Relaxed structures: RuO2

In RuO2, every Ru atom was replaced by Si, Nb, Hf or W. Each began in the structure of RuO2, and the atoms and the lattice relaxed within its symmetry.

NbO2 (P42/mnm), held on the lattice of RuO2, relaxed in PBE:
{"group": "P4_2/mnm", "cell": {"a": 4.523, "c": 3.119}, "sites": [["Nb", "2a", 0, 0, 0], ["O", "4f", 0.1965, 0.8035, 0.5]]}
